Crystal record: AgHgPS4 (Pc)

The starting structure is a calculated one from the Open Quantum Materials Database.

We optimised the atoms and lattice with plane-wave r2SCAN in our DFT code, keeping the symmetry. We then ran the hybrid HSE06 (VASP) on the result. For comparison we relaxed it with PBEsol (our DFT code).

Computing times, on virtual CPUs of a shared AMD EPYC server
Method | k-points | One run
r2SCAN (our DFT code) | 5×4×3 | 87 s on 1 CPU
PBEsol (our DFT code) | 5×4×3 | 50 s on 1 CPU
r2SCAN+SOC (our DFT code) | 5×4×3 | 1.7 min on 4 CPUs
rMS-RPBEl (VASP) | 5×4×3 | not given
B3PW91 (VASP) | 3×2×2 | not given
HSE06 (VASP) | 3×2×2 | not given
One run is the wall time to compute the 14-atom cell from scratch, at fixed geometry with those k-points, plus any analysis of its bands, orbitals and charges, which differs between methods.

Spin-orbit coupling is left out of the properties listed below, though the crystal holds Hg. The formation energy's elemental references include orthorhombic P and the S8 molecule.

data_AgHgPS4
_symmetry_space_group_name_H-M 'Pc'
_symmetry_Int_Tables_number 7
_cell_length_a 6.319
_cell_length_b 6.487
_cell_length_c 9.835
_cell_angle_alpha 90
_cell_angle_beta 129.15
_cell_angle_gamma 90
loop_
_atom_site_label
_atom_site_fract_x
_atom_site_fract_y
_atom_site_fract_z
P1 0.5127 0.1839 0.5041
S1 0.8727 0.6908 0.2174
S2 0.5732 0.1191 0.9743
S3 0.3801 0.3481 0.2833
S4 0.2264 0.2146 0.5402
Ag1 0.002 0.1386 0
Hg1 0.7567 0.3156 0.2555

At 0 K, r2SCAN finds no imaginary vibration at the zone centre.

Band gap (eV): r2SCAN gives 1.85, HSE06 gives 2.58, PBEsol gives 1.42
Formation energy (eV/atom): r2SCAN gives −0.295, PBEsol gives −0.237
Volume per atom (Å³): r2SCAN gives 22.33, PBEsol gives 21.28
Mean static permittivity: r2SCAN gives 13.2, PBEsol gives 13.3
Bulk modulus (GPa): PBEsol gives 35
Harmonic-mean electron mass (m_e): r2SCAN gives 0.307, PBEsol gives 0.244

In r2SCAN the gap is indirect; the valence edge is mainly S p; the conduction edge is mainly Hg s and S p.

The measured band gap is 2.63 eV (Xing et al., 2021), while HSE06 gives 2.58 eV.